Relaxed structures: Sn3Ge2Si7

In Sn3Ge2Si7, one Ge atom in 8 (next to 3 Si and 1 Sn) was replaced by P or As. All runs used one cell of 48 atoms, in which the atoms and the lattice relaxed.

Sn3Ge2Si7 (Pm), relaxed in r2SCAN+rVV10:
{"group": "Pm", "cell": {"a": 7.051, "b": 4.053, "c": 9.899, "beta": 90.19}, "sites": [["Ge", "1a", 0.0277, 0, 0.4794], ["Ge", "1b", 0.4756, 0.5, 0.5062], ["Si", "1a", 0.0245, 0, 0.2371], ["Si", "1a", 0.3285, 0, 0.8343], ["Si", "1a", 0.3296, 0, 0.5921], ["Si", "1a", 0.6429, 0, 0.9184], ["Si", "1b", 0.175, 0.5, 0.1605], ["Si", "1b", 0.1872, 0.5, 0.9214], ["Si", "1b", 0.475, 0.5, 0.2648], ["Sn", "1a", 0.6614, 0, 0.1788], ["Sn", "1b", 0.836, 0.5, 0.843], ["Sn", "1b", 0.8367, 0.5, 0.5643]]}

Sn3Ge2Si7 (Pm), relaxed in HSE06:
{"group": "Pm", "cell": {"a": 7.072, "b": 4.062, "c": 9.914, "beta": 90.33}, "sites": [["Ge", "1a", 0.0272, 0, 0.48], ["Ge", "1b", 0.4759, 0.5, 0.5058], ["Si", "1a", 0.0241, 0, 0.2371], ["Si", "1a", 0.3289, 0, 0.8348], ["Si", "1a", 0.3299, 0, 0.5923], ["Si", "1a", 0.6436, 0, 0.9184], ["Si", "1b", 0.1745, 0.5, 0.1605], ["Si", "1b", 0.1868, 0.5, 0.9213], ["Si", "1b", 0.4753, 0.5, 0.2639], ["Sn", "1a", 0.6615, 0, 0.1786], ["Sn", "1b", 0.836, 0.5, 0.843], ["Sn", "1b", 0.8363, 0.5, 0.5643]]}

P substituting for Ge (next to 3 Si and 1 Sn) in Sn3Ge2Si7 (Pm), 1 in 8, relaxed in r2SCAN:
48
Lattice="7.0862 8.1383 -0.0123 7.0862 -8.1383 -0.0123 -7.0686 0 -9.8462" pbc="T T T"
Si 2.544 -4.064 -9.054
Si -1.316 -2.019 -9.052
Si 5.77 -2.05 -9.064
Si 2.557 0.017 -9.076
Si -1.308 2.035 -9.072
Si 5.761 2.035 -9.1
Si 2.557 4.052 -9.076
Si -4.543 -0.006 -9.042
Sn 1.18 -6.104 -8.342
Sn 1.183 -2.018 -8.332
Sn 1.179 2.035 -8.311
Sn 1.183 6.087 -8.332
Si -2.313 -4.067 -8.228
Si -2.33 0.026 -8.204
Si 4.773 -0.002 -8.24
Si -2.33 4.043 -8.204
Si 4.749 -4.104 -5.802
Si -2.337 0.035 -5.79
Si 4.779 0.001 -5.846
Si 4.779 4.068 -5.846
Sn 8.245 -2.063 -5.578
Sn 1.158 -2.007 -5.566
Sn 8.248 2.035 -5.577
Sn 1.184 2.035 -5.545
P 3.732 -6.104 -5.011
Ge 3.721 -2.035 -5.002
Ge 3.744 2.035 -5.005
Ge 3.721 6.104 -5.002
Ge 6.885 -4.091 -4.721
Ge -0.201 0.022 -4.709
Ge 6.908 -0.019 -4.737
Ge 6.908 4.088 -4.737
Si 3.725 -6.104 -2.686
Si 3.732 -2.026 -2.613
Si 3.733 2.035 -2.615
Si 3.732 6.095 -2.613
Si 6.917 -4.061 -2.326
Si -0.169 -0.008 -2.314
Si 6.912 0 -2.34
Si 6.912 4.069 -2.34
Sn 2.402 -4.065 -1.806
Sn 2.406 0.004 -1.773
Sn 9.488 -0.004 -1.818
Sn 2.406 4.065 -1.773
Si 5.849 -6.104 -1.623
Si 5.844 -2.025 -1.578
Si 5.85 2.035 -1.593
Si 5.844 6.094 -1.578

P substituting for Ge (next to 3 Si and 1 Sn) in Sn3Ge2Si7 (Pm), 1 in 8, relaxed in PBEsol:
48
Lattice="7.0587 8.1201 -0.0093 7.0587 -8.1201 -0.0093 -7.0452 0 -9.8189" pbc="T T T"
Si 2.546 0.019 -9.052
Si 5.728 2.03 -9.069
Si 2.546 4.041 -9.052
Si 2.531 -4.054 -9.03
Si -1.32 -2.012 -9.018
Si 5.739 -2.048 -9.027
Si -4.528 -0.006 -9.021
Si -1.309 2.03 -9.042
Sn 1.168 -6.09 -8.322
Sn 1.174 -2.011 -8.31
Sn 1.169 2.03 -8.283
Sn 1.174 6.071 -8.31
Si -2.303 -4.058 -8.206
Si -2.322 0.029 -8.178
Si 4.756 -0.002 -8.215
Si -2.322 4.031 -8.178
Si 4.723 -4.102 -5.787
Si -2.336 0.042 -5.778
Si 4.761 0.001 -5.834
Si 4.761 4.059 -5.834
Sn 8.206 -2.064 -5.556
Sn 8.215 2.03 -5.557
Sn 1.148 -1.996 -5.547
Sn 1.176 2.03 -5.52
P 3.711 -6.09 -5.003
Ge 3.707 -2.03 -4.996
Ge 3.732 2.03 -4.997
Ge 3.707 6.09 -4.996
Ge 6.846 -4.085 -4.69
Ge -0.212 0.025 -4.681
Ge 6.879 -0.021 -4.711
Ge 6.879 4.081 -4.711
Si 3.715 -6.09 -2.686
Si 3.723 -2.021 -2.61
Si 3.724 2.03 -2.612
Si 3.723 6.081 -2.61
Si 6.887 -4.05 -2.298
Si -0.172 -0.01 -2.289
Si 6.883 0 -2.316
Si 6.883 4.06 -2.316
Sn 2.396 -4.057 -1.808
Sn 2.399 0.004 -1.775
Sn 9.455 -0.004 -1.817
Sn 2.399 4.056 -1.775
Si 5.826 -6.09 -1.612
Si 5.821 -2.019 -1.561
Si 5.829 2.03 -1.581
Si 5.821 6.079 -1.561

P substituting for Ge (next to 3 Si and 1 Sn) in Sn3Ge2Si7 (Pm), 1 in 8, relaxed in r2SCAN+rVV10:
48
Lattice="7.0634 8.1174 -0.0121 7.0634 -8.1174 -0.0121 -7.0461 0 -9.815" pbc="T T T"
Si 5.741 2.029 -9.07
Si 2.536 -4.053 -9.026
Si -1.314 -2.013 -9.02
Si 5.75 -2.046 -9.032
Si -4.528 -0.006 -9.014
Si 2.549 0.018 -9.048
Si -1.305 2.029 -9.042
Si 2.549 4.041 -9.048
Sn 1.174 -6.088 -8.318
Sn 1.178 -2.012 -8.307
Sn 1.174 2.029 -8.284
Sn 1.178 6.071 -8.307
Si -2.303 -4.057 -8.202
Si -2.321 0.026 -8.177
Si 4.76 -0.002 -8.214
Si -2.321 4.032 -8.177
Si 4.732 -4.094 -5.785
Si -2.331 0.036 -5.773
Si 4.765 0.002 -5.829
Si 4.765 4.057 -5.829
Sn 8.218 -2.059 -5.56
Sn 8.222 2.029 -5.56
Sn 1.155 -1.999 -5.548
Sn 1.18 2.029 -5.525
P 3.718 -6.088 -4.999
Ge 3.71 -2.029 -4.99
Ge 3.733 2.029 -4.993
Ge 3.71 6.088 -4.99
Ge 6.861 -4.081 -4.701
Ge -0.202 0.022 -4.689
Ge 6.888 -0.02 -4.718
Ge 6.888 4.078 -4.718
Si 3.712 -6.088 -2.681
Si 3.721 -2.021 -2.608
Si 3.722 2.029 -2.61
Si 3.721 6.079 -2.608
Si 6.894 -4.05 -2.312
Si -0.17 -0.009 -2.3
Si 6.889 0 -2.327
Si 6.889 4.059 -2.327
Sn 2.394 -4.055 -1.803
Sn 2.398 0.004 -1.771
Sn 9.457 -0.004 -1.815
Sn 2.398 4.055 -1.771
Si 5.83 -6.088 -1.617
Si 5.825 -2.02 -1.57
Si 5.831 2.029 -1.587
Si 5.825 6.078 -1.57

P substituting for Ge (next to 3 Si and 1 Sn) in Sn3Ge2Si7 (Pm), 1 in 8, relaxed in HSE06:
48
Lattice="7.0582 8.139 -0.0093 7.0582 -8.139 -0.0093 -7.0447 0 -9.8497" pbc="T T T"
Si 2.526 -4.062 -9.059
Si 5.742 -2.051 -9.064
Si -1.316 -2.019 -9.054
Si 2.54 0.017 -9.077
Si -1.307 2.035 -9.075
Si 5.732 2.035 -9.102
Si 2.54 4.052 -9.077
Si -4.532 -0.007 -9.049
Sn 1.171 -6.104 -8.349
Sn 1.174 -2.018 -8.332
Sn 1.17 2.035 -8.31
Sn 1.174 6.087 -8.332
Si -2.304 -4.067 -8.235
Si -2.324 0.027 -8.211
Si 4.755 -0.002 -8.244
Si -2.324 4.042 -8.211
Si 4.76 0.004 -5.853
Si 4.76 4.066 -5.853
Si 4.716 -4.108 -5.809
Si -2.342 0.038 -5.8
Sn 8.211 -2.067 -5.58
Sn 1.153 -2.002 -5.57
Sn 8.223 2.035 -5.585
Sn 1.177 2.035 -5.548
P 3.708 -6.104 -4.998
Ge 3.707 -2.032 -4.991
Ge 3.729 2.035 -4.996
Ge 3.707 6.102 -4.991
Ge 6.853 -4.094 -4.716
Ge -0.205 0.024 -4.707
Ge 6.892 -0.02 -4.732
Ge 6.892 4.089 -4.732
Si 3.706 -6.104 -2.676
Si 3.715 -2.026 -2.602
Si 3.714 2.035 -2.606
Si 3.715 6.096 -2.602
Si 6.887 -4.06 -2.319
Si -0.171 -0.01 -2.309
Si 6.885 0.001 -2.331
Si 6.885 4.069 -2.331
Sn 2.392 -4.065 -1.802
Sn 2.393 0.003 -1.773
Sn 9.45 -0.004 -1.811
Sn 2.393 4.066 -1.773
Si 5.83 -6.104 -1.622
Si 5.825 -2.024 -1.574
Si 5.83 2.035 -1.59
Si 5.825 6.094 -1.574

As substituting for Ge (next to 3 Si and 1 Sn) in Sn3Ge2Si7 (Pm), 1 in 8, relaxed in r2SCAN:
48
Lattice="7.0942 8.1573 -0.013 7.0942 -8.1573 -0.013 -7.0756 0 -9.8664" pbc="T T T"
Si 2.552 -4.073 -9.07
Si -1.31 -2.035 -9.085
Si 5.784 -2.044 -9.098
Si -4.542 -0.006 -9.057
Si 2.558 0.008 -9.084
Si -1.307 2.039 -9.09
Si 5.775 2.039 -9.116
Si 2.558 4.071 -9.084
Sn 1.185 -6.118 -8.358
Sn 1.185 -2.03 -8.341
Si 4.781 -0.001 -8.258
Sn 1.185 2.039 -8.335
Sn 1.185 6.109 -8.341
Si -2.313 -4.078 -8.245
Si -2.318 0.007 -8.239
Si -2.318 4.072 -8.239
Si 4.772 0.003 -5.859
Si 4.772 4.076 -5.859
Si 4.796 -4.032 -5.847
Si -2.298 -0.046 -5.834
Sn 8.261 -2.052 -5.587
Sn 1.167 -2.027 -5.574
Sn 1.177 2.039 -5.567
Sn 8.185 2.039 -5.598
As 3.72 -6.118 -5.037
Ge 3.729 -2.022 -5.01
Ge 3.738 2.039 -5.018
Ge 3.729 6.1 -5.01
Ge 6.912 -4.089 -4.739
Ge -0.182 0.01 -4.726
Ge 6.894 -0.029 -4.742
Ge 6.894 4.108 -4.742
Si 3.719 -6.118 -2.618
Si 3.734 -2.031 -2.617
Si 3.732 2.039 -2.622
Si 3.734 6.11 -2.617
Si 6.927 -4.074 -2.342
Si -0.167 -0.005 -2.329
Si 6.917 -0.001 -2.344
Si 6.917 4.079 -2.344
Sn 2.399 -4.065 -1.79
Sn 2.409 0.004 -1.772
Sn 9.493 -0.014 -1.803
Sn 2.409 4.074 -1.772
Si 5.862 -6.118 -1.615
Si 5.854 -2.037 -1.59
Si 5.853 2.039 -1.595
Si 5.854 6.116 -1.59

As substituting for Ge (next to 3 Si and 1 Sn) in Sn3Ge2Si7 (Pm), 1 in 8, relaxed in PBEsol:
48
Lattice="7.065 8.1428 -0.0085 7.065 -8.1428 -0.0085 -7.0528 0 -9.841" pbc="T T T"
Si -1.316 -2.03 -9.054
Si 5.749 -2.042 -9.063
Si 2.545 0.009 -9.058
Si -1.311 2.036 -9.062
Si 5.739 2.036 -9.084
Si 2.545 4.062 -9.058
Si 2.537 -4.064 -9.045
Si -4.528 -0.007 -9.036
Sn 1.172 -6.107 -8.338
Sn 1.173 -2.025 -8.319
Sn 1.173 2.036 -8.309
Sn 1.173 6.096 -8.319
Si -2.303 -4.07 -8.224
Si -2.309 0.01 -8.217
Si 4.762 -0.001 -8.233
Si -2.309 4.061 -8.217
Si 4.769 -4.032 -5.833
Si -2.296 -0.039 -5.824
Si 4.751 0.004 -5.847
Si 4.751 4.068 -5.847
Sn 8.218 -2.053 -5.564
Sn 1.153 -2.019 -5.555
Sn 8.144 2.036 -5.577
Sn 1.168 2.036 -5.544
As 3.7 -6.107 -5.027
Ge 3.711 -2.018 -5.002
Ge 3.724 2.036 -5.009
Ge 3.711 6.089 -5.002
Ge 6.873 -4.085 -4.707
Ge -0.192 0.013 -4.699
Ge 6.861 -0.031 -4.713
Ge 6.861 4.102 -4.713
Si 3.707 -6.107 -2.613
Si 3.723 -2.027 -2.614
Si 3.721 2.036 -2.617
Si 3.723 6.098 -2.614
Si 6.895 -4.065 -2.312
Si -0.17 -0.007 -2.303
Si 6.886 0 -2.317
Si 6.886 4.072 -2.317
Sn 2.391 -4.057 -1.79
Sn 2.401 0.005 -1.772
Sn 9.457 -0.014 -1.799
Sn 2.401 4.067 -1.772
Si 5.839 -6.107 -1.603
Si 5.83 -2.032 -1.575
Si 5.83 2.036 -1.582
Si 5.83 6.103 -1.575

As substituting for Ge (next to 3 Si and 1 Sn) in Sn3Ge2Si7 (Pm), 1 in 8, relaxed in r2SCAN+rVV10:
48
Lattice="7.0712 8.1372 -0.012 7.0712 -8.1372 -0.012 -7.054 0 -9.8372" pbc="T T T"
Si -1.309 -2.029 -9.055
Si 5.762 -2.039 -9.067
Si 2.55 0.008 -9.056
Si -1.306 2.034 -9.061
Si 5.753 2.034 -9.087
Si 2.55 4.06 -9.056
Si 2.543 -4.063 -9.042
Si -4.528 -0.006 -9.03
Sn 1.178 -6.103 -8.333
Sn 1.179 -2.025 -8.316
Sn 1.179 2.034 -8.308
Sn 1.179 6.093 -8.316
Si -2.304 -4.068 -8.22
Si -2.309 0.008 -8.213
Si 4.767 -0.001 -8.232
Si -2.309 4.061 -8.213
Si 4.78 -4.023 -5.83
Si -2.291 -0.045 -5.818
Si 4.756 0.003 -5.843
Si 4.756 4.065 -5.843
Sn 1.162 -2.021 -5.555
Sn 8.233 -2.048 -5.567
Sn 8.156 2.034 -5.58
Sn 1.173 2.034 -5.548
As 3.707 -6.103 -5.028
Ge 3.717 -2.017 -4.998
Ge 3.726 2.034 -5.006
Ge 3.717 6.085 -4.998
Ge 6.887 -4.079 -4.72
Ge -0.184 0.011 -4.708
Ge 6.872 -0.029 -4.724
Ge 6.872 4.098 -4.724
Si 3.706 -6.103 -2.615
Si 3.722 -2.026 -2.612
Si 3.72 2.034 -2.617
Si 3.722 6.095 -2.612
Si 6.904 -4.063 -2.328
Si -0.167 -0.005 -2.316
Si 6.894 -0.001 -2.331
Si 6.894 4.069 -2.331
Sn 2.391 -4.055 -1.787
Sn 2.401 0.005 -1.768
Sn 9.462 -0.014 -1.799
Sn 2.401 4.064 -1.768
Si 5.843 -6.103 -1.609
Si 5.835 -2.032 -1.582
Si 5.834 2.034 -1.588
Si 5.835 6.1 -1.582

As substituting for Ge (next to 3 Si and 1 Sn) in Sn3Ge2Si7 (Pm), 1 in 8, relaxed in HSE06:
48
Lattice="7.0715 8.1526 -0.0136 7.0715 -8.1526 -0.0136 -7.0521 0 -9.863" pbc="T T T"
Si 2.541 -4.069 -9.075
Si -1.307 -2.034 -9.083
Si 5.765 -2.042 -9.096
Si -4.531 -0.008 -9.061
Si 2.546 0.009 -9.083
Si -1.303 2.038 -9.09
Si 5.754 2.038 -9.117
Si 2.546 4.067 -9.083
Sn 1.182 -6.114 -8.366
Sn 1.18 -2.029 -8.341
Si 4.768 0 -8.262
Sn 1.179 2.038 -8.333
Sn 1.18 6.106 -8.341
Si -2.304 -4.076 -8.248
Si -2.312 0.01 -8.244
Si -2.312 4.067 -8.244
Si 4.77 -4.04 -5.854
Si 4.76 0.006 -5.865
Si 4.76 4.07 -5.865
Si -2.302 -0.036 -5.84
Sn 8.236 -2.053 -5.593
Sn 1.165 -2.023 -5.579
Sn 1.178 2.038 -5.569
Sn 8.171 2.038 -5.613
As 3.706 -6.114 -5.02
Ge 3.717 -2.022 -5
Ge 3.729 2.038 -5.007
Ge 3.717 6.098 -5
Ge 6.891 -4.088 -4.736
Ge -0.181 0.012 -4.722
Ge 6.886 -0.027 -4.738
Ge 6.886 4.104 -4.738
Si 3.707 -6.114 -2.604
Si 3.723 -2.031 -2.608
Si 3.72 2.038 -2.612
Si 3.723 6.107 -2.608
Si 6.904 -4.07 -2.334
Si -0.167 -0.006 -2.32
Si 6.895 0 -2.335
Si 6.895 4.076 -2.335
Sn 2.39 -4.061 -1.789
Sn 2.4 0.003 -1.776
Sn 9.461 -0.015 -1.802
Sn 2.4 4.073 -1.776
Si 5.849 -6.114 -1.615
Si 5.839 -2.035 -1.588
Si 5.838 2.038 -1.594
Si 5.839 6.111 -1.588
